Crystal record: Ba2PrNiSe5 (Cmc21)

The starting structure is that of Ba2ErGaTe5 (Cmc21), with Er replaced by Pr, Ga replaced by Ni, and Te replaced by Se.

Method
VASP relaxed the atoms and the lattice in PBE, with PBE PAW potentials (Ni_pv, Se, Ba_sv_GW, Pr_3), a 520 eV cutoff, Gaussian smearing of 0.05 eV and 5×5×2 k-points along the computed cell's own vectors. The spins are collinear and spin–orbit coupling is left out, so no moment has an orbital part. An atom's moment is the part within a sphere round it, so the atoms' moments needn't add up to the cell's. In a test, a search of spin orders like the one below ended with antiparallel spins for three in four known antiferromagnets, and with parallel ones for seven in eight ferromagnets.

Computing times, on virtual CPUs of a shared Intel Xeon server
Method | k-points | Work | Runs | Total CPU time
PBE (VASP) | 5×5×2 | 1 cell of 18 atoms, relaxed | 14 | 23 h
A total includes any relaxation, mostly from another method's geometry, and further runs for band edges, spin states, other properties or references, whose cells and meshes can differ.

The atoms moved far, or the cell changed much in shape, as it relaxed. So its bonds may not be those of the starting structure. The 4f electrons of Pr are frozen in the core, as in Pr³⁺, so no computed moment includes theirs. By Hund's rules the free ion has 3.2 μB, from spin and orbit together, and a crystal's field can lower that. The PBE formation energy is against the pure elements, each relaxed by the same method. It includes the fitted corrections of Wang et al. (2021) that the Materials Project uses: −0.472 eV for each Se. In a test on known compounds, such values lay typically 0.05 eV per atom from measured enthalpies, and over 0.18 in one case of ten. It doesn't show whether the crystal is stable against other compounds.

Results
Net spin moment of the 18-atom cell, without the 4f electrons of Pr: PBE gives 1.19 μB
Formation energy: PBE gives −1.717 eV/atom
Volume: PBE gives 30.79 Å³ per atom

In PBE the state given has parallel spins, and no gap or one of under 0.1 eV. Its spins started with sizes of 1 μB on Ni. The crystal was first relaxed from a start with parallel spins, and one other pattern of signs was then tried at that geometry. The first state is the one given. The other had antiparallel spins that cancel, and lay 1 meV per atom of Ni above it. So small a difference leaves the true order open. The relaxation kept the symmetry of the atoms and their starting spins. Any distortions of under 0.02 Å were then averaged out.

Structure
The crystal is orthorhombic, Cmc21 (No. 36), with a = 4.309 Å, b = 19.000 Å, c = 13.535 Å. These and the sites are of the conventional cell, and the computed one has 18 atoms.

Element | Site | Position | Spin moment in PBE, without the 4f electrons of Pr (μB)
Ni | 4a | 0, 0.4277, 0.4006 | 0.31
Se | 4a | 0, 0.3514, 0.0233 | 0.02
Se | 4a | 0, 0.6897, 0.1777 | 0.01
Se | 4a | 0, 0.3043, 0.3726 | 0.06
Se | 4a | 0, 0.5014, 0.2654 | 0.04
Se | 4a | 0, 0.0445, 0.9563 | 0.05
Ba | 4a | 0, 0.1214, 0.3452 | 0.00
Ba | 4a | 0, 0.1282, 0.7027 | 0.00
Pr | 4a | 0, 0.1996, 0.0308 | 0.00